Monoclinic Sr3MnGaO6 from first principles

The starting structure is that of Ca3CuRhO6 (C2/c), with Cu replaced by Mn, Ca replaced by Sr, and Rh replaced by Ga.

VASP relaxed the atoms and the lattice in PBE+U, with PBE PAW potentials (O, Mn_pv, Ga_d, Sr_sv), a 520 eV cutoff, Gaussian smearing of 0.05 eV, U = 3.9 eV on Mn d and 4×4×4 k-points along the computed cell's own vectors. r2SCAN was run once at that geometry, with no U, from the same starting spins. The spins are collinear and spin–orbit coupling is left out, so no moment has an orbital part. An atom's moment is the part within a sphere round it, so the atoms' moments needn't add up to the cell's. In a test, such moments on V to Ni lay typically 0.2 to 0.4 μB from measured ordered moments. In a test, a search of spin orders like the one below ended with antiparallel spins for three in four known antiferromagnets, and with parallel ones for seven in eight ferromagnets.

Computing times, on virtual CPUs of a shared server
Method | k-points | Work | Runs | Total CPU time
PBE+U (VASP) | 4×4×4 | 1 cell of 22 atoms, relaxed | 4 | 2.4 h
r2SCAN (VASP) | 4×4×4 | 1 cell of 22 atoms, fixed geometry | 1 | 69 min
A total includes any relaxation, mostly from another method's geometry, and further runs for band edges, spin states, other properties or references, whose cells and meshes can differ.

The PBE+U formation energy is against the pure elements, each relaxed by the same method but with no U on Mn. It includes the fitted corrections of Wang et al. (2021) that the Materials Project uses: −0.687 eV for each O and −1.668 eV for each Mn. In a test on known compounds, such values lay typically 0.05 eV per atom from measured enthalpies, and over 0.18 in one case of ten. It doesn't show whether the crystal is stable against other compounds.

Property | Method and value
Net spin moment of the 22-atom cell | PBE+U gives 0.00 μB, r2SCAN gives 0.00 μB
Formation energy | PBE+U gives −2.701 eV/atom
Volume | PBE+U gives 13.95 Å³ per atom

In PBE+U the state given has antiparallel spins that cancel, and a gap at the computed k-points. Its spins started with sizes of 5 μB on Mn. The crystal was first relaxed from a start with parallel spins, and one other pattern of signs was then tried at that geometry. That lay 1 meV per atom of Mn below the first state, so it was relaxed in its turn and is the one given. The first had parallel spins, with a net moment of 8.00 μB for this cell. So small a difference leaves the true order open. The relaxation kept the symmetry of the atoms and their starting spins. Any distortions of under 0.02 Å were then averaged out.

The crystal is monoclinic (C2/c). Its 22-atom cell in POSCAR format:
Sr3MnGaO6
1.0
4.6646 -4.9093 -0.1516
4.6646 4.9093 -0.1516
-0.256 0 6.7111
O Mn Ga Sr
12 2 2 6
Direct
0.2211 0.0614 0.9231
0.5159 0.8937 0.71
0.0614 0.2211 0.4231
0.9386 0.7789 0.5769
0.2851 0.6085 0.4679
0.6085 0.2851 0.9679
0.8937 0.5159 0.21
0.7789 0.9386 0.0769
0.4841 0.1063 0.29
0.3915 0.7149 0.0321
0.7149 0.3915 0.5321
0.1063 0.4841 0.79
0.7166 0.2834 0.25
0.2834 0.7166 0.75
0.5 0 0
0 0.5 0.5
0.3855 0.2405 0.623
0.2405 0.3855 0.123
0.8974 0.1026 0.75
0.6145 0.7595 0.377
0.1026 0.8974 0.25
0.7595 0.6145 0.877

Spin moments in μB, in the same order of atoms:
PBE+U: −0.02 0.03 0.02 −0.02 0.02 −0.02 −0.03 0.02 −0.03 0.02 −0.02 0.03 3.87 −3.87 0.00 0.00 0.00 0.00 0.00 0.00 0.00 0.00
r2SCAN: −0.04 0.00 0.04 −0.04 0.00 0.00 0.00 0.04 0.00 0.00 0.00 0.00 3.70 −3.70 0.00 0.00 0.00 0.00 0.00 0.00 0.00 0.00